Computed properties of HfTaTeSSe2 (C2/m)

HfTaTeSSe2 was modelled from HfTaS2Se2 (P2/m; itself made from HfSe2 by substitution) by replacing 50% of the S by Te in an ordered pattern.

r2SCAN+D3(BJ): meta-GGA DFT (VASP), gave the structure
HSE06+D3(BJ): hybrid DFT (VASP), at the r2SCAN+D3(BJ) geometry
rev-vdW-DF2: plane-wave DFT (VASP), relaxed for itself
LDA: plane-wave DFT (GPAW), at the r2SCAN+D3(BJ) geometry

Computing times, on virtual CPUs of a shared Intel Xeon server
Method | k-points | One run
r2SCAN+D3(BJ) (VASP) | 6×6×6 | not given
r2SCAN+D3(BJ) (GPAW) | 6×6×6 | 7.1 min on 8 CPUs
rev-vdW-DF2 (VASP) | 6×6×6 | not given
LDA (GPAW) | 6×6×6 | 4.8 min on 4 CPUs
r2SCAN+rVV10 (VASP) | 6×6×6 | not given
HSE06+D3(BJ) (VASP) | 6×6×6 | not given
One run is the wall time to compute the 12-atom cell from scratch, at fixed geometry with those k-points, plus any analysis of its bands, orbitals and charges, which differs between methods. HSE06+D3(BJ) (VASP) takes its exact exchange from every second k-point along each axis.

The formation energy's elemental references include the S8 molecule. HSE06+D3(BJ) tends to make a metal's bands too wide and its moments too large, so a GGA is often nearer to measurement. The density of states is a broadened average over interpolated bands, and can be 20% or more from the value at the Fermi level itself.

The crystal is monoclinic (C2/m). Its primitive cell in extended XYZ format, in Å:
12
Lattice="-6.4929 3.6089 -0.0877 6.4929 3.6089 0.0877 -0.091 -3.6089 -6.2844" pbc="T T T"
S -1.411 0 -2.11
S 1.32 3.609 -4.174
Te -1.905 3.609 -2.084
Te 1.814 0 -4.201
Se 1.591 5.405 -1.111
Se 1.591 1.813 -1.111
Se -1.682 1.796 -5.174
Se -1.682 -1.796 -5.174
Hf 0 0 0
Hf 0 3.609 0
Ta -0.045 -1.804 -3.142
Ta -0.045 1.804 -3.142

Formation energy (eV/atom): r2SCAN+D3(BJ) gives −1.139, rev-vdW-DF2 gives −1.003
Volume per atom (Å³): r2SCAN+D3(BJ) gives 24.54, rev-vdW-DF2 gives 24.16
Density of states within 0.4 eV of E_F (states/eV per atom): r2SCAN+D3(BJ) gives 0.37, HSE06+D3(BJ) gives 0.28, rev-vdW-DF2 gives 0.41, LDA gives 0.42

It has no band gap in r2SCAN+D3(BJ). It has none in HSE06+D3(BJ) either.

Its r2SCAN+D3(BJ) energy of mixing from HfTaS2Se2 and HfTaTe2Se2 in the P2/m structure is +9 meV/atom.